Relaxed structures: BaTe

The outermost plane of Ba on both faces of a (110) film of BaTe was replaced by Sr, Cd or Pb. The film has 8 atoms in its cell. They relaxed, at the in-plane lattice that an earlier step gave it.

A (110) film of BaTe, about 10 Å thick, with Cd for the outermost Ba, relaxed in PBEsol (Quantum ESPRESSO):
8
Lattice="4.9169 0 0 0 6.9535 0 0 0 20.3487" pbc="T T F"
Te 2.458 0 6.556
Cd 2.458 3.477 7.458
Ba 0 0 8.678
Te 0 3.477 8.935
Te 2.458 0 11.413
Ba 2.458 3.477 11.671
Cd 0 0 12.89
Te 0 3.477 13.792
